Relaxed structures: KAg2VO4

Films of KAg2VO4 with (100) faces were cut to different thicknesses. Each has the bulk's composition, and bare surfaces. Indices refer to the conventional cell of the ordered crystal (I-42m). The in-plane lattice was held at the bulk's, and all atoms relaxed.

KAg2VO4 (I-42m), relaxed in PBEsol:
{"group": "I-42m", "cell": {"a": 5.794, "c": 7.073}, "sites": [["Ag", "4d", 0, 0.5, 0.25], ["K", "2a", 0, 0, 0], ["O", "8i", 0.1723, 0.1723, 0.6414], ["V", "2b", 0, 0, 0.5]]}

KAg2VO4 (I-42m), relaxed in r2SCAN+D3(BJ)-ATM:
{"group": "I-42m", "cell": {"a": 5.861, "c": 6.971}, "sites": [["Ag", "4d", 0, 0.5, 0.25], ["K", "2a", 0, 0, 0], ["O", "8i", 0.1702, 0.1702, 0.6424], ["V", "2b", 0, 0, 0.5]]}

The (100) surface of KAg2VO4 (I-42m), 5.8 Å film, relaxed in HSE06:
16
Lattice="5.8219 0 0 0 7.47 0 0 0 17.8937" pbc="T T F"
O 2.1 1.159 6.638
O 3.721 6.311 6.638
K 2.911 3.735 7.187
V 2.911 0 7.565
Ag 0.141 1.446 7.622
Ag 5.681 6.024 7.622
O 4.06 0.844 8.563
O 1.762 6.626 8.563
O 1.149 2.891 9.331
O 4.673 4.579 9.331
Ag 3.052 2.289 10.272
V 0 3.735 10.328
Ag 2.77 5.181 10.272
K 0 0 10.707
O 5.011 2.576 11.255
O 0.81 4.894 11.255

The (100) surface of KAg2VO4 (I-42m), 5.8 Å film, relaxed in PBEsol:
16
Lattice="5.7938 0 0 0 7.0734 0 0 0 17.8937" pbc="T T F"
O 1.979 1.101 6.546
O 3.815 5.972 6.546
K 2.897 3.537 7.282
V 2.897 0 7.478
Ag 0.104 1.379 7.553
Ag 5.69 5.694 7.553
O 3.978 0.983 8.455
O 1.816 6.09 8.455
O 1.081 2.554 9.439
O 4.713 4.52 9.439
Ag 3.001 2.157 10.341
Ag 2.793 4.916 10.341
V 0 3.537 10.416
K 0 0 10.611
O 4.876 2.436 11.348
O 0.918 4.638 11.348

The (100) surface of KAg2VO4 (I-42m), 5.8 Å film, relaxed in r2SCAN:
16
Lattice="5.8628 0 0 0 7.0769 0 0 0 17.8937" pbc="T T F"
O 2.017 1.099 6.551
O 3.845 5.977 6.551
K 2.931 3.538 7.305
V 2.931 0 7.48
Ag 0.095 1.403 7.536
Ag 5.768 5.674 7.536
O 4.021 0.963 8.462
O 1.842 6.114 8.462
O 1.09 2.575 9.432
O 4.773 4.502 9.432
Ag 3.027 2.136 10.358
V 0 3.538 10.414
Ag 2.836 4.941 10.358
K 0 0 10.589
O 4.949 2.439 11.342
O 0.914 4.638 11.342

The (100) surface of KAg2VO4 (I-42m), 5.8 Å film, relaxed in r2SCAN+D3(BJ)-ATM:
16
Lattice="5.861 0 0 0 6.9714 0 0 0 17.8937" pbc="T T F"
O 2.003 1.087 6.536
O 3.858 5.884 6.536
K 2.93 3.486 7.328
V 2.93 0 7.464
Ag 0.086 1.402 7.519
Ag 5.775 5.569 7.519
O 4.009 0.977 8.443
O 1.852 5.994 8.443
O 1.079 2.509 9.451
O 4.782 4.463 9.451
Ag 3.017 2.083 10.375
V 0 3.486 10.429
Ag 2.844 4.888 10.375
K 0 0 10.566
O 4.934 2.398 11.358
O 0.927 4.573 11.358

The (100) surface of KAg2VO4 (I-42m), 8.7 Å film, relaxed in HSE06:
24
Lattice="5.8219 0 0 0 7.47 0 0 0 20.7906" pbc="T T F"
O 2.027 1.107 6.569
O 3.795 6.363 6.569
V 2.911 0 7.488
Ag 0.081 1.464 7.486
K 2.911 3.735 7.473
Ag 5.741 6.006 7.486
O 3.993 0.947 8.475
O 1.829 6.523 8.475
O 0.995 2.759 9.4
O 4.827 4.711 9.4
K 0 0 10.395
Ag 2.911 1.953 10.395
V 0 3.735 10.395
Ag 2.911 5.517 10.395
O 4.827 2.759 11.391
O 0.995 4.711 11.391
O 1.829 0.947 12.316
O 3.993 6.523 12.316
V 2.911 0 13.302
Ag 5.741 1.464 13.304
K 2.911 3.735 13.318
Ag 0.081 6.006 13.304
O 3.795 1.107 14.222
O 2.027 6.363 14.222

The (100) surface of KAg2VO4 (I-42m), 8.7 Å film, relaxed in PBEsol:
24
Lattice="5.7938 0 0 0 7.0734 0 0 0 20.7906" pbc="T T F"
O 1.956 1.081 6.535
O 3.838 5.993 6.535
K 2.897 3.537 7.391
V 2.897 0 7.469
Ag 0.059 1.385 7.477
Ag 5.734 5.688 7.477
O 3.946 1.018 8.447
O 1.848 6.055 8.447
O 0.993 2.534 9.392
O 4.801 4.54 9.392
K 0 0 10.395
Ag 2.897 2.025 10.395
V 0 3.537 10.395
Ag 2.897 5.048 10.395
O 4.801 2.534 11.398
O 0.993 4.54 11.398
O 1.848 1.018 12.344
O 3.946 6.055 12.344
V 2.897 0 13.322
Ag 5.734 1.385 13.313
Ag 0.059 5.688 13.313
K 2.897 3.537 13.4
O 3.838 1.081 14.255
O 1.956 5.993 14.255

The (100) surface of KAg2VO4 (I-42m), 8.7 Å film, relaxed in r2SCAN:
24
Lattice="5.8628 0 0 0 7.0769 0 0 0 20.7906" pbc="T T F"
O 1.999 1.083 6.53
O 3.864 5.994 6.53
K 2.931 3.538 7.43
V 2.931 0 7.458
Ag 0.062 1.411 7.459
Ag 5.801 5.666 7.459
O 3.996 0.994 8.441
O 1.867 6.083 8.441
O 0.998 2.546 9.395
O 4.865 4.531 9.395
K 0 0 10.395
Ag 2.931 1.908 10.395
V 0 3.538 10.395
Ag 2.931 5.169 10.395
O 4.865 2.546 11.396
O 0.998 4.531 11.396
O 1.867 0.994 12.349
O 3.996 6.083 12.349
V 2.931 0 13.333
Ag 5.801 1.411 13.331
Ag 0.062 5.666 13.331
K 2.931 3.538 13.36
O 3.864 1.083 14.26
O 1.999 5.994 14.26

The (100) surface of KAg2VO4 (I-42m), 8.7 Å film, relaxed in r2SCAN+D3(BJ)-ATM:
24
Lattice="5.861 0 0 0 6.9714 0 0 0 20.7906" pbc="T T F"
O 1.994 1.077 6.523
O 3.867 5.894 6.523
K 2.93 3.486 7.442
V 2.93 0 7.451
Ag 0.058 1.409 7.452
Ag 5.803 5.562 7.452
O 3.992 0.996 8.434
O 1.869 5.975 8.434
O 0.998 2.494 9.396
O 4.862 4.477 9.396
K 0 0 10.395
Ag 2.93 1.859 10.395
V 0 3.486 10.395
Ag 2.93 5.112 10.395
O 4.862 2.494 11.394
O 0.998 4.477 11.394
O 1.869 0.996 12.357
O 3.992 5.975 12.357
V 2.93 0 13.339
Ag 5.803 1.409 13.339
K 2.93 3.486 13.349
Ag 0.058 5.562 13.339
O 3.867 1.077 14.268
O 1.994 5.894 14.268

The (100) surface of KAg2VO4 (I-42m), 11.6 Å film, relaxed in HSE06:
32
Lattice="5.8219 0 0 0 7.47 0 0 0 23.6874" pbc="T T F"
O 2.061 1.129 6.586
O 3.761 6.341 6.586
K 2.911 3.735 7.425
V 2.911 0 7.505
Ag 0.118 1.458 7.549
Ag 5.704 6.012 7.549
O 4.028 0.904 8.498
O 1.794 6.566 8.498
O 1.06 2.836 9.362
O 4.762 4.634 9.362
Ag 2.926 1.854 10.341
Ag 2.896 5.616 10.341
V 0 3.735 10.356
K 0 0 10.581
O 4.901 2.684 11.351
O 0.921 4.786 11.351
O 1.99 1.051 12.337
O 3.832 6.419 12.337
K 2.911 3.735 13.107
V 2.911 0 13.332
Ag 0.015 1.881 13.346
Ag 5.807 5.589 13.346
O 3.971 0.899 14.325
O 1.851 6.571 14.325
O 1.117 2.831 15.19
O 4.705 4.639 15.19
Ag 3.029 2.277 16.139
Ag 2.793 5.193 16.139
V 0 3.735 16.182
K 0 0 16.263
O 4.972 2.606 17.101
O 0.85 4.864 17.101

The (100) surface of KAg2VO4 (I-42m), 11.6 Å film, relaxed in PBEsol:
32
Lattice="5.7938 0 0 0 7.0734 0 0 0 23.6874" pbc="T T F"
O 1.964 1.085 6.529
O 3.83 5.988 6.529
K 2.897 3.537 7.365
V 2.897 0 7.462
Ag 0.079 1.386 7.498
Ag 5.715 5.688 7.498
O 3.958 1.009 8.439
O 1.836 6.064 8.439
O 1.019 2.568 9.383
O 4.775 4.505 9.383
Ag 2.931 1.99 10.346
Ag 2.862 5.083 10.346
V 0 3.537 10.392
K 0 0 10.462
O 4.839 2.499 11.399
O 0.954 4.574 11.399
O 1.943 1.037 12.288
O 3.851 6.036 12.288
K 2.897 3.537 13.225
V 2.897 0 13.295
Ag 0.034 1.547 13.342
Ag 5.759 5.527 13.342
O 3.916 0.969 14.304
O 1.878 6.105 14.304
O 1.061 2.527 15.248
O 4.732 4.546 15.248
Ag 2.976 2.151 16.189
V 0 3.537 16.225
Ag 2.818 4.922 16.189
K 0 0 16.322
O 4.861 2.451 17.158
O 0.933 4.622 17.158

The (100) surface of KAg2VO4 (I-42m), 11.6 Å film, relaxed in r2SCAN:
32
Lattice="5.8628 0 0 0 7.0769 0 0 0 23.6874" pbc="T T F"
O 2.01 1.087 6.513
O 3.852 5.99 6.513
V 2.931 0 7.439
Ag 0.089 1.411 7.486
K 2.931 3.538 7.451
Ag 5.774 5.665 7.486
O 4.01 0.986 8.424
O 1.853 6.091 8.424
O 1.031 2.585 9.377
O 4.831 4.492 9.377
Ag 2.945 1.707 10.346
Ag 2.918 5.37 10.346
V 0 3.538 10.371
K 0 0 10.515
O 4.891 2.511 11.37
O 0.971 4.566 11.37
O 1.96 1.028 12.318
O 3.903 6.049 12.318
K 2.931 3.538 13.172
V 2.931 0 13.317
Ag 0.014 1.832 13.341
Ag 5.849 5.245 13.341
O 3.963 0.954 14.311
O 1.9 6.123 14.311
O 1.078 2.552 15.264
O 4.784 4.524 15.264
K 0 0 16.236
Ag 3.021 2.127 16.201
V 0 3.538 16.248
Ag 2.842 4.95 16.201
O 4.942 2.452 17.174
O 0.921 4.625 17.174

The (100) surface of KAg2VO4 (I-42m), 11.6 Å film, relaxed in r2SCAN+D3(BJ)-ATM:
32
Lattice="5.861 0 0 0 6.9714 0 0 0 23.6874" pbc="T T F"
O 2.003 1.08 6.503
O 3.858 5.892 6.503
V 2.93 0 7.43
Ag 0.083 1.41 7.473
K 2.93 3.486 7.457
Ag 5.778 5.562 7.473
O 4.004 0.991 8.412
O 1.857 5.98 8.412
O 1.023 2.526 9.383
O 4.838 4.446 9.383
Ag 2.946 1.684 10.346
Ag 2.915 5.288 10.346
V 0 3.486 10.377
K 0 0 10.502
O 4.882 2.467 11.375
O 0.979 4.505 11.375
O 1.952 1.019 12.312
O 3.909 5.953 12.312
K 2.93 3.486 13.186
V 2.93 0 13.31
Ag 0.016 1.802 13.342
Ag 5.845 5.169 13.342
O 3.954 0.96 14.304
O 1.907 6.011 14.304
O 1.074 2.495 15.275
O 4.787 4.477 15.275
K 0 0 16.23
Ag 3.013 2.076 16.215
Ag 2.848 4.895 16.215
V 0 3.486 16.258
O 4.934 2.406 17.184
O 0.927 4.566 17.184

The (100) surface of KAg2VO4 (I-42m), 14.5 Å film, relaxed in HSE06:
40
Lattice="5.8219 0 0 0 7.47 0 0 0 26.5843" pbc="T T F"
O 2.046 1.119 6.578
O 3.776 6.351 6.578
K 2.911 3.735 7.43
V 2.911 0 7.499
Ag 0.101 1.453 7.522
Ag 5.721 6.017 7.522
O 4.013 0.923 8.489
O 1.809 6.547 8.489
O 1.037 2.814 9.352
O 4.784 4.656 9.352
V 0 3.735 10.343
Ag 2.911 1.883 10.361
Ag 2.911 5.587 10.361
K 0 0 10.546
O 4.869 2.708 11.339
O 0.953 4.762 11.339
O 1.924 0.987 12.302
O 3.898 6.483 12.302
V 2.911 0 13.292
Ag 0 1.974 13.292
K 2.911 3.735 13.292
Ag 0 5.496 13.292
O 3.898 0.987 14.282
O 1.924 6.483 14.282
O 0.953 2.708 15.245
O 4.869 4.762 15.245
K 0 0 16.039
Ag 2.911 1.883 16.224
V 0 3.735 16.241
Ag 2.911 5.587 16.224
O 4.784 2.814 17.232
O 1.037 4.656 17.232
O 1.809 0.923 18.095
O 4.013 6.547 18.095
V 2.911 0 19.086
Ag 5.721 1.453 19.062
Ag 0.101 6.017 19.062
K 2.911 3.735 19.154
O 3.776 1.119 20.006
O 2.046 6.351 20.006

The (100) surface of KAg2VO4 (I-42m), 14.5 Å film, relaxed in PBEsol:
40
Lattice="5.7938 0 0 0 7.0734 0 0 0 26.5843" pbc="T T F"
O 1.961 1.083 6.527
O 3.832 5.991 6.527
K 2.897 3.537 7.374
V 2.897 0 7.46
Ag 0.072 1.384 7.487
Ag 5.722 5.689 7.487
O 3.954 1.013 8.439
O 1.84 6.061 8.439
O 1.013 2.562 9.371
O 4.781 4.512 9.371
K 0 0 10.447
Ag 2.913 1.973 10.356
V 0 3.537 10.376
Ag 2.881 5.101 10.356
O 4.824 2.508 11.38
O 0.97 4.565 11.38
O 1.915 1.007 12.282
O 3.878 6.067 12.282
V 2.897 0 13.292
Ag 0 1.607 13.292
K 2.897 3.537 13.292
Ag 0 5.467 13.292
O 3.878 1.007 14.303
O 1.915 6.067 14.303
O 0.97 2.508 15.204
O 4.824 4.565 15.204
K 0 0 16.137
Ag 2.881 1.973 16.228
V 0 3.537 16.208
Ag 2.913 5.101 16.228
O 4.781 2.562 17.214
O 1.013 4.512 17.214
O 1.84 1.013 18.146
O 3.954 6.061 18.146
V 2.897 0 19.124
Ag 5.722 1.384 19.097
Ag 0.072 5.689 19.097
K 2.897 3.537 19.21
O 3.832 1.083 20.058
O 1.961 5.991 20.058

The (100) surface of KAg2VO4 (I-42m), 14.5 Å film, relaxed in r2SCAN:
40
Lattice="5.8628 0 0 0 7.0769 0 0 0 26.5843" pbc="T T F"
O 2.005 1.084 6.505
O 3.857 5.993 6.505
V 2.931 0 7.432
K 2.931 3.538 7.418
Ag 0.077 1.406 7.46
Ag 5.786 5.671 7.46
O 4.003 0.989 8.417
O 1.859 6.087 8.417
O 1.025 2.582 9.346
O 4.837 4.494 9.346
Ag 2.93 1.765 10.347
V 0 3.538 10.34
Ag 2.933 5.312 10.347
K 0 0 10.496
O 4.882 2.513 11.337
O 0.981 4.564 11.337
O 1.934 0.998 12.298
O 3.928 6.079 12.298
V 2.931 0 13.292
Ag 0 1.927 13.292
K 2.931 3.538 13.292
Ag 0 5.15 13.292
O 3.928 0.998 14.287
O 1.934 6.079 14.287
O 0.981 2.513 15.248
O 4.882 4.564 15.248
K 0 0 16.088
Ag 2.933 1.765 16.237
V 0 3.538 16.245
Ag 2.93 5.312 16.237
O 4.837 2.582 17.238
O 1.025 4.494 17.238
O 1.859 0.989 18.168
O 4.003 6.087 18.168
Ag 5.786 1.406 19.124
Ag 0.077 5.671 19.124
V 2.931 0 19.152
K 2.931 3.538 19.167
O 3.857 1.084 20.08
O 2.005 5.993 20.08

The (100) surface of KAg2VO4 (I-42m), 14.5 Å film, relaxed in r2SCAN+D3(BJ)-ATM:
40
Lattice="5.861 0 0 0 6.9714 0 0 0 26.5843" pbc="T T F"
O 1.999 1.077 6.493
O 3.862 5.895 6.493
V 2.93 0 7.421
Ag 0.07 1.405 7.446
K 2.93 3.486 7.428
Ag 5.791 5.567 7.446
O 3.998 0.995 8.405
O 1.863 5.977 8.405
O 1.019 2.524 9.351
O 4.842 4.447 9.351
Ag 2.929 1.737 10.346
V 0 3.486 10.344
Ag 2.932 5.234 10.346
K 0 0 10.482
O 4.874 2.468 11.34
O 0.987 4.503 11.34
O 1.933 0.995 12.297
O 3.928 5.977 12.297
V 2.93 0 13.292
Ag 0 1.892 13.292
K 2.93 3.486 13.292
Ag 0 5.08 13.292
O 3.928 0.995 14.287
O 1.933 5.977 14.287
O 0.987 2.468 15.244
O 4.874 4.503 15.244
K 0 0 16.102
Ag 2.932 1.737 16.238
V 0 3.486 16.24
Ag 2.929 5.234 16.238
O 4.842 2.524 17.233
O 1.019 4.447 17.233
O 1.863 0.995 18.18
O 3.998 5.977 18.18
Ag 5.791 1.405 19.139
Ag 0.07 5.567 19.139
V 2.93 0 19.163
K 2.93 3.486 19.156
O 3.862 1.077 20.091
O 1.999 5.895 20.091
